Relaxed structures: MoSSe

One point defect at a time was put into MoSSe: S vacancy (site 2 of 4); Se vacancy (site 4 of 4). The perfect cell has 36 atoms. Its lattice was held, and the atoms relaxed.

A neutral S vacancy (site 2 of 4) in MoSSe (P3m1), 36-atom cell, relaxed in PBE+D3(BJ) (GPAW):
{"group": "P31m", "cell": {"a": 5.56, "c": 24.77}, "sites": [["Mo", "1a", 0, 0, 0.1193], ["Mo", "1a", 0, 0, 0.6288], ["Mo", "2b", "1/3", "2/3", 0.1192], ["Mo", "2b", "1/3", "2/3", 0.6288], ["Mo", "3c", 0, 0.3333, 0.3787], ["Mo", "3c", 0, 0.337, 0.8686], ["S", "2b", "1/3", "2/3", 0.8067], ["S", "3c", 0, 0.333, 0.0574], ["S", "3c", 0, 0.3331, 0.6913], ["S", "3c", 0, 0.3333, 0.5664], ["Se", "1a", 0, 0, 0.3101], ["Se", "1a", 0, 0, 0.4473], ["Se", "1a", 0, 0, 0.9348], ["Se", "2b", "1/3", "2/3", 0.3101], ["Se", "2b", "1/3", "2/3", 0.4473], ["Se", "2b", "1/3", "2/3", 0.938], ["Se", "3c", 0, 0.3335, 0.1883]]}

A neutral Se vacancy (site 4 of 4) in MoSSe (P3m1), 36-atom cell, relaxed in PBE+D3(BJ) (GPAW):
{"group": "P31m", "cell": {"a": 5.56, "c": 24.77}, "sites": [["Mo", "1a", 0, 0, 0.1189], ["Mo", "1a", 0, 0, 0.628], ["Mo", "2b", "1/3", "2/3", 0.1189], ["Mo", "2b", "1/3", "2/3", 0.628], ["Mo", "3c", 0, 0.329, 0.379], ["Mo", "3c", 0, 0.3333, 0.869], ["S", "1a", 0, 0, 0.8072], ["S", "2b", "1/3", "2/3", 0.8072], ["S", "3c", 0, 0.333, 0.5656], ["S", "3c", 0, 0.3333, 0.6905], ["S", "3c", 0, 0.3334, 0.0571], ["Se", "1a", 0, 0, 0.3111], ["Se", "1a", 0, 0, 0.9381], ["Se", "2b", "1/3", "2/3", 0.311], ["Se", "2b", "1/3", "2/3", 0.4477], ["Se", "2b", "1/3", "2/3", 0.9381], ["Se", "3c", 0, 0.3332, 0.188]]}
